Relaxed structures: TaSi3C4

In TaSi3C4, a fraction x of the Ta atoms was replaced by Nb. Every composition used one cell of 24 atoms with 3 of these sites, and the atoms and the lattice relaxed.

NbSi3C4 (P3m1), relaxed in PBE (VASP):
{"group": "P3m1", "cell": {"a": 3.158, "c": 10.637}, "sites": [["C", "1a", 0, 0, 0.02], ["C", "1a", 0, 0, 0.493], ["C", "1b", "1/3", "2/3", 0.2567], ["C", "1c", "2/3", "1/3", 0.7276], ["Nb", "1a", 0, 0, 0.8152], ["Si", "1a", 0, 0, 0.3117], ["Si", "1b", "1/3", "2/3", 0.0741], ["Si", "1c", "2/3", "1/3", 0.5497]]}
